Relaxed structures: TaMo3Se8

In a sheet of TaMo3Se8, one Mo atom in 9 (site 2 of 3) was replaced by V, Sb or Bi. All runs used one cell of 36 atoms, in which the atoms and the in-plane lattice relaxed.

A sheet of TaMo3Se8, relaxed in r2SCAN+rVV10:
36
Lattice="0 -11.601 0 10.0568 0 0 0 0 16.3996" pbc="T T F"
Se 1.676 -6.721 6.533
Se 5.028 -6.721 6.533
Se 8.381 -6.721 6.533
Se 0 -9.708 6.565
Se 3.352 -9.708 6.565
Se 6.705 -9.708 6.565
Se 0 -3.85 6.553
Se 3.352 -3.85 6.553
Se 6.705 -3.85 6.553
Se 1.676 -0.997 6.558
Se 5.028 -0.997 6.558
Se 8.381 -0.997 6.558
Mo 1.676 -10.688 8.204
Mo 5.028 -10.688 8.204
Mo 8.381 -10.688 8.204
Ta 0 -7.701 8.204
Ta 3.352 -7.701 8.204
Ta 6.705 -7.701 8.204
Mo 1.676 -4.788 8.204
Mo 5.028 -4.788 8.204
Mo 8.381 -4.788 8.204
Mo 0 -1.943 8.204
Mo 3.352 -1.943 8.204
Mo 6.705 -1.943 8.204
Se 0 -9.708 9.842
Se 3.352 -9.708 9.842
Se 6.705 -9.708 9.842
Se 1.676 -0.997 9.849
Se 5.028 -0.997 9.849
Se 8.381 -0.997 9.849
Se 1.676 -6.721 9.874
Se 5.028 -6.721 9.874
Se 8.381 -6.721 9.874
Se 0 -3.85 9.855
Se 3.352 -3.85 9.855
Se 6.705 -3.85 9.855

V substituting for Mo (site 2 of 3) in a sheet of TaMo3Se8, 1 in 9, relaxed in r2SCAN:
36
Lattice="0 -11.6714 0 10.0995 0 0 0 0 16.3996" pbc="T T F"
Se 1.671 -6.762 6.528
Se 8.429 -6.762 6.528
Se 0 -9.768 6.552
Se 3.375 -9.767 6.575
Se 6.724 -9.767 6.575
Se 5.05 -6.765 6.552
Se 3.365 -3.871 6.553
Se 6.735 -3.871 6.553
Se 0 -3.835 6.597
Se 1.654 -1.015 6.598
Se 5.05 -1.011 6.552
Se 8.446 -1.015 6.598
Mo 5.05 -10.778 8.204
Mo 1.686 -10.733 8.204
Mo 8.413 -10.733 8.204
Ta 0 -7.789 8.204
Ta 3.331 -7.732 8.204
Ta 6.769 -7.732 8.204
Mo 1.694 -4.832 8.204
Mo 5.05 -4.805 8.204
Mo 8.405 -4.832 8.204
Mo 3.38 -1.959 8.204
Mo 6.719 -1.959 8.204
V 0 -1.946 8.204
Se 3.375 -9.767 9.832
Se 6.724 -9.767 9.832
Se 0 -3.835 9.81
Se 1.654 -1.015 9.809
Se 8.446 -1.015 9.809
Se 0 -9.768 9.855
Se 1.671 -6.762 9.879
Se 5.05 -6.765 9.855
Se 8.429 -6.762 9.879
Se 3.365 -3.871 9.854
Se 6.735 -3.871 9.854
Se 5.05 -1.011 9.855

V substituting for Mo (site 2 of 3) in a sheet of TaMo3Se8, 1 in 9, relaxed in PBEsol:
36
Lattice="0 -11.4694 0 9.9346 0 0 0 0 16.3996" pbc="T T F"
Se 0 -9.602 6.543
Se 1.652 -6.638 6.521
Se 4.967 -6.642 6.524
Se 8.283 -6.638 6.521
Se 3.314 -3.805 6.535
Se 6.621 -3.805 6.535
Se 4.967 -0.989 6.544
Se 3.316 -9.602 6.554
Se 6.618 -9.602 6.554
Se 0 -3.767 6.577
Se 1.623 -1.003 6.585
Se 8.312 -1.003 6.585
Mo 1.661 -10.551 8.204
Mo 4.967 -10.576 8.204
Mo 8.273 -10.551 8.204
Ta 0 -7.643 8.204
Ta 3.302 -7.615 8.204
Ta 6.633 -7.615 8.204
Mo 1.671 -4.734 8.204
Mo 4.967 -4.725 8.204
Mo 8.263 -4.734 8.204
V 0 -1.921 8.204
Mo 3.322 -1.929 8.204
Mo 6.612 -1.929 8.204
Se 0 -3.767 9.83
Se 1.623 -1.003 9.822
Se 8.312 -1.003 9.822
Se 0 -9.602 9.864
Se 3.316 -9.602 9.853
Se 6.618 -9.602 9.853
Se 1.652 -6.638 9.886
Se 4.967 -6.642 9.883
Se 8.283 -6.638 9.886
Se 3.314 -3.805 9.872
Se 6.621 -3.805 9.872
Se 4.967 -0.989 9.864

Sb substituting for Mo (site 2 of 3) in a sheet of TaMo3Se8, 1 in 9, relaxed in r2SCAN:
36
Lattice="0 -11.7686 0 10.1975 0 0 0 0 16.3996" pbc="T T F"
Se 3.471 -9.79 6.526
Se 6.727 -9.79 6.526
Se 1.704 -6.905 6.511
Se 8.494 -6.905 6.511
Se 5.099 -0.965 6.452
Se 0 -9.896 6.581
Se 5.099 -6.797 6.558
Se 0 -4.106 6.57
Se 3.384 -3.904 6.573
Se 6.813 -3.904 6.573
Se 1.881 -0.889 6.574
Se 8.317 -0.889 6.574
Mo 5.099 -10.865 8.204
Mo 1.815 -10.696 8.204
Mo 8.382 -10.696 8.204
Ta 0 -7.856 8.204
Ta 3.393 -7.855 8.204
Ta 6.804 -7.855 8.204
Mo 1.77 -4.998 8.204
Mo 8.427 -4.998 8.204
Mo 5.099 -4.82 8.204
Sb 0 -1.979 8.204
Mo 3.584 -1.925 8.204
Mo 6.614 -1.925 8.204
Se 0 -9.896 9.826
Se 5.099 -6.797 9.849
Se 0 -4.106 9.838
Se 3.384 -3.904 9.834
Se 6.813 -3.904 9.834
Se 1.881 -0.889 9.833
Se 8.317 -0.889 9.833
Se 3.471 -9.79 9.881
Se 6.727 -9.79 9.881
Se 1.704 -6.905 9.896
Se 8.494 -6.905 9.896
Se 5.099 -0.965 9.955

Sb substituting for Mo (site 2 of 3) in a sheet of TaMo3Se8, 1 in 9, relaxed in PBEsol:
36
Lattice="0 -11.5848 0 10.0278 0 0 0 0 16.3996" pbc="T T F"
Se 5.014 -0.95 6.439
Se 3.416 -9.639 6.512
Se 6.612 -9.639 6.512
Se 1.68 -6.794 6.492
Se 8.348 -6.794 6.492
Se 5.014 -6.689 6.545
Se 0 -9.735 6.567
Se 0 -4.07 6.566
Se 3.33 -3.841 6.559
Se 6.698 -3.841 6.559
Se 1.856 -0.866 6.571
Se 8.172 -0.866 6.571
Mo 5.014 -10.699 8.204
Mo 1.78 -10.518 8.204
Mo 8.248 -10.518 8.204
Ta 0 -7.734 8.204
Ta 3.335 -7.732 8.204
Ta 6.692 -7.732 8.204
Mo 1.759 -4.925 8.204
Mo 8.269 -4.925 8.204
Mo 5.014 -4.743 8.204
Sb 0 -1.956 8.204
Mo 3.528 -1.902 8.204
Mo 6.499 -1.902 8.204
Se 0 -9.735 9.841
Se 0 -4.07 9.841
Se 3.33 -3.841 9.849
Se 6.698 -3.841 9.849
Se 1.856 -0.866 9.836
Se 8.172 -0.866 9.836
Se 3.416 -9.639 9.895
Se 6.612 -9.639 9.895
Se 1.68 -6.794 9.915
Se 8.348 -6.794 9.915
Se 5.014 -6.689 9.862
Se 5.014 -0.95 9.968

Bi substituting for Mo (site 2 of 3) in a sheet of TaMo3Se8, 1 in 9, relaxed in r2SCAN:
36
Lattice="0 -11.8225 0 10.2926 0 0 0 0 16.3996" pbc="T T F"
Se 3.514 -9.82 6.532
Se 6.779 -9.82 6.532
Se 1.725 -6.958 6.525
Se 8.567 -6.958 6.525
Se 0 -4.213 6.544
Se 5.146 -0.962 6.489
Se 1.969 -0.85 6.54
Se 8.323 -0.85 6.54
Se 0 -9.97 6.6
Se 5.146 -6.818 6.555
Se 3.415 -3.919 6.589
Se 6.877 -3.919 6.589
Mo 5.146 -10.881 8.204
Mo 1.859 -10.754 8.204
Mo 8.433 -10.754 8.204
Ta 0 -7.896 8.204
Ta 3.449 -7.881 8.204
Ta 6.843 -7.881 8.204
Mo 1.764 -5.035 8.204
Mo 8.529 -5.035 8.204
Mo 5.146 -4.85 8.204
Bi 0 -1.985 8.204
Mo 3.587 -1.917 8.204
Mo 6.706 -1.917 8.204
Se 0 -9.97 9.807
Se 3.415 -3.919 9.818
Se 6.877 -3.919 9.818
Se 3.514 -9.82 9.875
Se 6.779 -9.82 9.875
Se 1.725 -6.958 9.882
Se 8.567 -6.958 9.882
Se 5.146 -6.818 9.852
Se 0 -4.213 9.863
Se 5.146 -0.962 9.918
Se 1.969 -0.85 9.867
Se 8.323 -0.85 9.867

Bi substituting for Mo (site 2 of 3) in a sheet of TaMo3Se8, 1 in 9, relaxed in PBEsol:
36
Lattice="0 -11.6323 0 10.0832 0 0 0 0 16.3996" pbc="T T F"
Se 5.042 -0.945 6.446
Se 3.445 -9.664 6.517
Se 6.638 -9.664 6.517
Se 1.694 -6.842 6.495
Se 8.389 -6.842 6.495
Se 5.042 -6.702 6.544
Se 0 -4.178 6.539
Se 1.931 -0.827 6.54
Se 8.152 -0.827 6.54
Se 0 -9.793 6.581
Se 3.343 -3.851 6.57
Se 6.74 -3.851 6.57
Mo 5.042 -10.73 8.204
Mo 1.808 -10.568 8.204
Mo 8.275 -10.568 8.204
Ta 0 -7.771 8.204
Ta 3.367 -7.757 8.204
Ta 6.716 -7.757 8.204
Mo 1.758 -4.963 8.204
Mo 8.326 -4.963 8.204
Mo 5.042 -4.758 8.204
Bi 0 -1.968 8.204
Mo 3.544 -1.891 8.204
Mo 6.539 -1.891 8.204
Se 0 -9.793 9.826
Se 3.343 -3.851 9.837
Se 6.74 -3.851 9.837
Se 3.445 -9.664 9.89
Se 6.638 -9.664 9.89
Se 1.694 -6.842 9.912
Se 8.389 -6.842 9.912
Se 5.042 -6.702 9.863
Se 0 -4.178 9.868
Se 1.931 -0.827 9.867
Se 8.152 -0.827 9.867
Se 5.042 -0.945 9.961

Bi substituting for Mo (site 2 of 3) in a sheet of TaMo3Se8, 1 in 9, relaxed in r2SCAN+rVV10:
36
Lattice="0 -11.7614 0 10.2261 0 0 0 0 16.3996" pbc="T T F"
Se 3.49 -9.768 6.527
Se 6.736 -9.768 6.527
Se 1.714 -6.922 6.516
Se 8.512 -6.922 6.516
Se 0 -4.192 6.539
Se 5.113 -0.956 6.473
Se 1.953 -0.847 6.539
Se 8.273 -0.847 6.539
Se 0 -9.914 6.593
Se 5.113 -6.781 6.552
Se 3.39 -3.898 6.583
Se 6.836 -3.898 6.583
Mo 5.113 -10.833 8.204
Mo 1.843 -10.696 8.204
Mo 8.383 -10.696 8.204
Ta 0 -7.857 8.204
Ta 3.421 -7.841 8.204
Ta 6.805 -7.841 8.204
Mo 1.759 -5.012 8.204
Mo 8.467 -5.012 8.204
Mo 5.113 -4.82 8.204
Bi 0 -1.981 8.204
Mo 3.575 -1.907 8.204
Mo 6.651 -1.907 8.204
Se 0 -9.914 9.814
Se 3.39 -3.898 9.824
Se 6.836 -3.898 9.824
Se 3.49 -9.768 9.88
Se 6.736 -9.768 9.88
Se 1.714 -6.922 9.891
Se 8.512 -6.922 9.891
Se 5.113 -6.781 9.855
Se 0 -4.192 9.868
Se 5.113 -0.956 9.934
Se 1.953 -0.847 9.868
Se 8.273 -0.847 9.868
